Relaxed structures: Mg2Ga

Hydrostatic pressure was applied to Mg2Ga. The atoms and the lattice relaxed at each pressure.

Mg2Ga (P-62c), relaxed in PBEsol (VASP):
{"group": "P-62c", "cell": {"a": 7.662, "c": 6.965}, "sites": [["Ga", "2b", 0, 0, 0.25], ["Ga", "4f", "1/3", "2/3", 0.042], ["Mg", "6g", 0, 0.725, 0], ["Mg", "6h", 0.0274, 0.3996, 0.75]]}

Mg2Ga (P-62c), relaxed in r2SCAN (GPAW):
{"group": "P-62c", "cell": {"a": 7.684, "c": 6.99}, "sites": [["Ga", "2b", 0, 0, 0.25], ["Ga", "4f", "1/3", "2/3", 0.0414], ["Mg", "6g", 0, 0.7256, 0], ["Mg", "6h", 0.0267, 0.3996, 0.75]]}

Mg2Ga (P-62c), relaxed in OFR2 (VASP):
{"group": "P-62c", "cell": {"a": 7.596, "c": 6.936}, "sites": [["Ga", "2b", 0, 0, 0.25], ["Ga", "4f", "1/3", "2/3", 0.0408], ["Mg", "6g", 0, 0.7258, 0], ["Mg", "6h", 0.0266, 0.3999, 0.75]]}

Mg2Ga (P-62c), at 2 GPa, relaxed in PBEsol (VASP) (doubtful):
{"group": "P-62c", "cell": {"a": 7.591, "c": 6.829}, "sites": [["Ga", "2b", 0, 0, 0.25], ["Ga", "4f", "1/3", "2/3", 0.0407], ["Mg", "6g", 0, 0.7236, 0], ["Mg", "6h", 0.0269, 0.3985, 0.75]]}

Mg2Ga (P-62c), at 2 GPa, relaxed in r2SCAN (GPAW):
{"group": "P-62c", "cell": {"a": 7.614, "c": 6.866}, "sites": [["Ga", "2b", 0, 0, 0.25], ["Ga", "4f", "1/3", "2/3", 0.0409], ["Mg", "6g", 0, 0.7244, 0], ["Mg", "6h", 0.0269, 0.399, 0.75]]}

Mg2Ga (P-62c), at 2 GPa, relaxed in OFR2 (VASP):
{"group": "P-62c", "cell": {"a": 7.528, "c": 6.811}, "sites": [["Ga", "2b", 0, 0, 0.25], ["Ga", "4f", "1/3", "2/3", 0.0417], ["Mg", "6g", 0, 0.7249, 0], ["Mg", "6h", 0.028, 0.4, 0.75]]}

Mg2Ga (P-62c), at 4 GPa, relaxed in PBEsol (VASP) (doubtful):
{"group": "P-62c", "cell": {"a": 7.602, "c": 6.578}, "sites": [["Ga", "2b", 0, 0, 0.25], ["Ga", "4f", "1/3", "2/3", 0.0055], ["Mg", "6g", 0, 0.7178, 0], ["Mg", "6h", 0.0035, 0.3807, 0.75]]}

Mg2Ga (P-62c), at 4 GPa, relaxed in r2SCAN (GPAW):
{"group": "P-62c", "cell": {"a": 7.585, "c": 6.693}, "sites": [["Ga", "2b", 0, 0, 0.25], ["Ga", "4f", "1/3", "2/3", 0.0373], ["Mg", "6g", 0, 0.7218, 0], ["Mg", "6h", 0.0243, 0.3957, 0.75]]}

Mg2Ga (P-62c), at 4 GPa, relaxed in OFR2 (VASP):
{"group": "P-62c", "cell": {"a": 7.522, "c": 6.595}, "sites": [["Ga", "2b", 0, 0, 0.25], ["Ga", "4f", "1/3", "2/3", 0.0364], ["Mg", "6g", 0, 0.7203, 0], ["Mg", "6h", 0.0237, 0.394, 0.75]]}

Mg2Ga (P-62c), at 8 GPa, relaxed in PBEsol (VASP) (doubtful):
{"group": "P-62c", "cell": {"a": 7.477, "c": 6.425}, "sites": [["Ga", "2b", 0, 0, 0.25], ["Ga", "4f", "1/3", "2/3", 0.0319], ["Mg", "6g", 0, 0.7179, 0], ["Mg", "6h", 0.0205, 0.3907, 0.75]]}

Mg2Ga (P-62c), at 8 GPa, relaxed in r2SCAN (GPAW):
{"group": "P-62c", "cell": {"a": 7.492, "c": 6.494}, "sites": [["Ga", "2b", 0, 0, 0.25], ["Ga", "4f", "1/3", "2/3", 0.0343], ["Mg", "6g", 0, 0.7195, 0], ["Mg", "6h", 0.0224, 0.3931, 0.75]]}

Mg2Ga (P-62c), at 8 GPa, relaxed in OFR2 (VASP):
{"group": "P-62c", "cell": {"a": 7.423, "c": 6.42}, "sites": [["Ga", "2b", 0, 0, 0.25], ["Ga", "4f", "1/3", "2/3", 0.0343], ["Mg", "6g", 0, 0.7189, 0], ["Mg", "6h", 0.0224, 0.3926, 0.75]]}
